Crystal record: Cu6SnWSe4S4 (Imm2)

This crystal was derived from Cu6SnWSe8 (F-43m) by replacing 50% of the Se by S in an ordered pattern.

Method
r2SCAN: meta-GGA DFT (our DFT code), gave the structure
HSE06: hybrid DFT (VASP), relaxed for itself
PBEsol: plane-wave DFT (our DFT code), relaxed for itself
B3LYP+SOC: hybrid DFT (our DFT code), relaxed for itself

Computing times, on virtual CPUs of a shared AMD EPYC server
Method | k-points | One run
r2SCAN (our DFT code) | 4×4×4 | 2.1 min on 1 CPU
PBEsol (our DFT code) | 4×4×4 | 66 s on 1 CPU
r2SCAN+SOC (our DFT code) | 4×4×4 | 3.9 min on 12 CPUs
B3LYP+SOC (our DFT code) | 2×2×2 | 4.9 min on 8 CPUs
HSE06 (VASP) | 2×2×2 | not given
One run is the wall time to compute the 16-atom cell from scratch, at fixed geometry with those k-points, plus any analysis of its bands, orbitals and charges, which differs between methods. Semilocal runs correct the energies, forces and stresses of B3LYP+SOC (our DFT code) and HSE06 (VASP) for a coarse k-mesh, and a single run's time leaves them out.

The formation energy's elemental references include the S8 molecule. B3LYP is a global hybrid with parameters that were fitted to molecules. The HSE06 k-mesh is coarse, which can put its gap about 0.05 eV off.

Structure
{"space_group": "Imm2 (No. 44)", "abc_angstrom": [7.786, 7.843, 11.044], "angles": [90, 90, 90], "sites": [["Cu", "8e", 0.2528, 0.2444, 0.0083], ["Cu", "2a", 0, 0, 0.2405], ["Cu", "2a", 0, 0, 0.7418], ["S", "4d", 0, 0.2426, 0.6219], ["Se", "4c", 0.2338, 0, 0.3842], ["S", "4d", 0, 0.2333, 0.1158], ["Se", "4c", 0.2525, 0, 0.8727], ["Sn", "2b", 0.5, 0, 0.2498], ["W", "2a", 0, 0, 0.9958]]}

Sn has 2 S at 2.46 and 2 Se at 2.55 Å.

Stability
At 0 K, r2SCAN finds no imaginary vibration at the zone centre.

Properties
Property | r2SCAN | HSE06 | PBEsol | B3LYP+SOC
Band gap (eV) | 0.51 | 1.44 | 0.15 | 1.52
Formation energy (eV/atom) | −0.440 | −0.456 | −0.351 | n/a
Volume per atom (Å³) | 21.07 | 21.59 | 20.53 | 22.91
Bulk modulus (GPa) | n/a | n/a | 61 | n/a
Harmonic-mean electron mass (m_e) | 0.154 | n/a | n/a | n/a
Harmonic-mean hole mass (m_e) | 0.38 | n/a | n/a | n/a

In r2SCAN the gap is direct.